Relaxed structures: Pd2InSb

The amount of Al in Pd2InSb was varied, by putting it in place of one Sb atom in cells of 32 and 16 atoms. In each cell the atoms and the lattice relaxed.

Al substituting for Sb in Pd2InSb (P4/mmm), 12.5% Al, relaxed in PBEsol (VASP):
{"group": "I4/mmm", "cell": {"a": 9.299, "c": 13.215}, "sites": [["Al", "2b", 0, 0, 0.5], ["In", "8f", 0.25, 0.25, 0.25], ["In", "8h", 0.2497, 0.2497, 0.5], ["Pd", "16n", 0, 0.2309, 0.3835], ["Pd", "16n", 0, 0.247, 0.125], ["Sb", "2a", 0, 0, 0], ["Sb", "4c", 0, 0.5, 0], ["Sb", "4d", 0, 0.5, 0.25], ["Sb", "4e", 0, 0, 0.2518]]}

Al substituting for Sb in Pd2InSb (P4/mmm), 25% Al, relaxed in PBEsol (VASP):
{"group": "I4/mmm", "cell": {"a": 9.315, "c": 6.47}, "sites": [["Al", "2b", 0, 0, 0.5], ["In", "8h", 0.2475, 0.2475, 0], ["Pd", "16n", 0, 0.2296, 0.2661], ["Sb", "2a", 0, 0, 0], ["Sb", "4c", 0, 0.5, 0]]}
